Computed properties of ScTaO4 (Pbcn)

ScTaO4 was built from AlTaO4 (Pbcn) by replacing Al by Sc.

Method
PBE: plane-wave DFT (VASP), gave the structure
MACE-MPA-0: machine-learned potential, relaxed for itself

Computing times, on virtual CPUs of a shared server
Method | k-points | One run
PBE (VASP) | 5×2×4 | 3.7 min on 4 CPUs
MACE-MPA-0 | n/a | under 1 s on 1 CPU
One run is the wall time to compute the 24-atom cell from scratch, at fixed geometry with those k-points, plus any analysis of its bands, orbitals and charges, which differs between methods.

Properties
Property | PBE | MACE-MPA-0
Band gap (eV) | 3.16 | n/a
Formation energy (eV/atom) | −3.124 | −3.294
Volume per atom (Å³) | 11.80 | 11.81
Bulk modulus (GPa) | n/a | 194
Harmonic-mean electron mass (m_e) | 0.981 | n/a

In PBE the gap is indirect; the valence edge is mainly O p; the conduction edge is mainly Ta d and Sc d.

Stability
At 0 K, MACE-MPA-0 finds no imaginary vibration at the zone centre.

Structure
{"space_group": "Pbcn (No. 60)", "abc_angstrom": [4.565, 12.26, 5.062], "angles": [90, 90, 90], "sites": [["O", "8d", 0.2494, 0.0649, 0.0937], ["O", "8d", 0.2316, 0.3039, 0.0655], ["Sc", "4c", 0, 0.4293, 0.25], ["Ta", "4c", 0, 0.1734, 0.25]]}

Sc has 6 O at 2.08 to 2.17 Å; Ta has 6 O at 1.92 to 2.13 Å.